Relaxed structures: ZrAu3

Films of ZrAu3 with (100) faces were cut to different thicknesses. Each has the bulk's composition, and bare surfaces. The in-plane lattice was held at the bulk's, and all atoms relaxed.

The (100) surface of ZrAu3 (Pmmn), 4.8 Å film, relaxed in r2SCAN:
8
Lattice="6.1292 0 0 0 4.9222 0 0 0 15.3997" pbc="T T F"
Au 1.611 3.692 6.154
Au 4.518 3.692 6.154
Au 0 1.231 6.471
Zr 3.065 1.231 7.046
Zr 0 3.692 8.354
Au 3.065 3.692 8.928
Au 1.453 1.231 9.245
Au 4.676 1.231 9.245

The (100) surface of ZrAu3 (Pmmn), 4.8 Å film, relaxed in PBEsol:
8
Lattice="6.0546 0 0 0 4.8942 0 0 0 15.3997" pbc="T T F"
Au 1.574 3.67 6.178
Au 4.48 3.67 6.178
Au 0 1.223 6.522
Zr 3.027 1.223 7.015
Zr 0 3.671 8.385
Au 3.027 3.671 8.878
Au 1.453 1.224 9.222
Au 4.602 1.224 9.222

The (100) surface of ZrAu3 (Pmmn), 7.2 Å film, relaxed in r2SCAN:
12
Lattice="6.1292 0 0 0 4.9222 0 0 0 17.7993" pbc="T T F"
Au 1.53 3.281 6.398
Au 4.599 3.281 6.398
Au 0 0.786 6.475
Zr 3.065 0.797 6.652
Au 1.528 1.653 8.9
Au 4.601 1.653 8.9
Zr 0 4.145 8.9
Au 3.065 4.096 8.9
Zr 3.065 0.797 11.147
Au 0 0.786 11.325
Au 1.53 3.281 11.401
Au 4.599 3.281 11.401

The (100) surface of ZrAu3 (Pmmn), 7.2 Å film, relaxed in PBEsol:
12
Lattice="6.0546 0 0 0 4.8942 0 0 0 17.7993" pbc="T T F"
Au 1.507 3.263 6.447
Au 4.548 3.263 6.447
Au 0 0.796 6.52
Zr 3.027 0.785 6.624
Au 1.531 1.637 8.9
Au 4.524 1.637 8.9
Zr 0 4.102 8.9
Au 3.027 4.09 8.9
Zr 3.027 0.785 11.176
Au 0 0.796 11.28
Au 1.507 3.263 11.352
Au 4.548 3.263 11.352

The (100) surface of ZrAu3 (Pmmn), 9.6 Å film, relaxed in r2SCAN:
16
Lattice="6.1292 0 0 0 4.9222 0 0 0 20.199" pbc="T T F"
Au 0 0.755 6.445
Au 1.549 3.221 6.392
Au 4.58 3.221 6.392
Zr 3.065 0.717 6.61
Zr 0 4.106 8.761
Au 1.573 1.645 8.913
Au 4.556 1.645 8.913
Au 3.065 4.141 8.963
Au 0 0.781 11.236
Au 1.491 3.277 11.286
Au 4.638 3.277 11.286
Zr 3.065 0.816 11.438
Zr 0 4.206 13.589
Au 1.516 1.701 13.807
Au 4.613 1.701 13.807
Au 3.065 4.167 13.754

The (100) surface of ZrAu3 (Pmmn), 9.6 Å film, relaxed in PBEsol:
16
Lattice="6.0546 0 0 0 4.8942 0 0 0 20.199" pbc="T T F"
Au 0 0.787 6.504
Au 1.518 3.232 6.451
Au 4.537 3.232 6.451
Zr 3.027 0.746 6.616
Zr 0 4.089 8.807
Au 1.549 1.633 8.924
Au 4.505 1.633 8.924
Au 3.027 4.113 8.942
Au 0 0.781 11.257
Au 1.478 3.261 11.275
Au 4.576 3.261 11.275
Zr 3.027 0.805 11.392
Zr 0 4.148 13.583
Au 1.509 1.662 13.748
Au 4.545 1.662 13.748
Au 3.027 4.108 13.695

The (100) surface of ZrAu3 (Pmmn), 12.0 Å film, relaxed in r2SCAN:
20
Lattice="6.1292 0 0 0 4.9222 0 0 0 22.5986" pbc="T T F"
Au 0 0.774 6.434
Au 1.545 3.245 6.388
Au 4.584 3.245 6.388
Zr 3.065 0.739 6.605
Zr 0 4.149 8.783
Au 1.543 1.665 8.897
Au 4.586 1.665 8.897
Au 3.065 4.144 8.942
Au 0 0.803 11.299
Zr 3.065 0.856 11.299
Au 1.472 3.308 11.299
Au 4.657 3.308 11.299
Au 1.543 1.665 13.702
Au 4.586 1.665 13.702
Au 3.065 4.144 13.657
Zr 0 4.149 13.815
Zr 3.065 0.739 15.994
Au 0 0.774 16.164
Au 1.545 3.245 16.21
Au 4.584 3.245 16.21

The (100) surface of ZrAu3 (Pmmn), 12.0 Å film, relaxed in PBEsol:
20
Lattice="6.0546 0 0 0 4.8942 0 0 0 22.5986" pbc="T T F"
Au 0 0.789 6.501
Au 1.515 3.24 6.451
Au 4.539 3.24 6.451
Zr 3.027 0.75 6.617
Zr 0 4.114 8.827
Au 1.529 1.644 8.918
Au 4.526 1.644 8.918
Au 3.027 4.11 8.937
Au 0 0.798 11.299
Zr 3.027 0.829 11.299
Au 1.465 3.282 11.299
Au 4.59 3.282 11.299
Au 1.529 1.644 13.681
Au 4.526 1.644 13.681
Au 3.027 4.11 13.661
Zr 0 4.114 13.772
Zr 3.027 0.75 15.981
Au 0 0.789 16.097
Au 1.515 3.24 16.148
Au 4.539 3.24 16.148
